Computed properties of Ba3SrZn2S6 (Cm)

Ba3SrZn2S6 was derived from Ba2CaS3 (P-3m1) by replacing 25% of the Ba by Sr in an ordered pattern, then replacing Ca by Zn.

Our DFT code relaxed the cell in r2SCAN, with our DFT code's soft PAW datasets, plane waves to 500 eV, Gaussian smearing of 0.02 eV. That geometry also served for the hybrid HSE06 (our DFT code). A copy was also relaxed with PBEsol (our DFT code).

Computing times, on virtual CPUs of a shared AMD EPYC server
Method | k-points | One run
r2SCAN (our DFT code) | 6×4×6 | 3.1 min on 1 CPU
PBEsol (our DFT code) | 6×4×6 | 2 min on 1 CPU
HLE17 (VASP) | 6×4×6 | not given
r2SCAN+D4+SOC (our DFT code) | 6×4×6 | 3.1 min on 2 CPUs
HISS (our DFT code) | 4×2×4 | 82 s on 2 CPUs
HSE06 (our DFT code) | 4×2×4 | 78 s on 2 CPUs
One run is the wall time to compute the 12-atom cell from scratch, at fixed geometry with those k-points, plus any analysis of its bands, orbitals and charges, which differs between methods.

A machine-learned potential finds that this structure, once disturbed, distorts and gains at least 92 meV per atom. The formation energy's elemental references include the S8 molecule.

The crystal is monoclinic (Cm). Its primitive cell in fractional coordinates:
a, b, c = 4.051, 7.937, 10.856 Å; α, β, γ = 109.27°, 79.25°, 90°
S 0.2476 0.7586 0.5048
S 0.7468 0.2403 0.5065
S 0.4373 0.9701 0.1253
S 0.9339 0.4071 0.1322
S 0.5714 0.0938 0.8573
S 0.0685 0.5193 0.863
Zn 0.9776 0.0922 0.0448
Zn 0.5246 0.4071 0.9508
Sr 0.165 0.1475 0.6701
Ba 0.6431 0.6791 0.7137
Ba 0.8524 0.8302 0.2953
Ba 0.3319 0.3547 0.3363

At 0 K, r2SCAN finds it unstable, with imaginary vibration at the zone centre (down to 59i cm⁻¹).

Property | Method and value
Band gap (eV) | r2SCAN gives 2.49, HSE06 gives 3.03, PBEsol gives 1.97
Formation energy (eV/atom) | r2SCAN gives −1.771, PBEsol gives −1.549
Volume per atom (Å³) | r2SCAN gives 26.92, PBEsol gives 25.77
Harmonic-mean electron mass (m_e) | r2SCAN gives 0.515, PBEsol gives 0.472
Harmonic-mean hole mass (m_e) | PBEsol gives 0.70

In r2SCAN the gap is nearly direct; the valence edge is mainly S p; the conduction edge is mainly Ba d.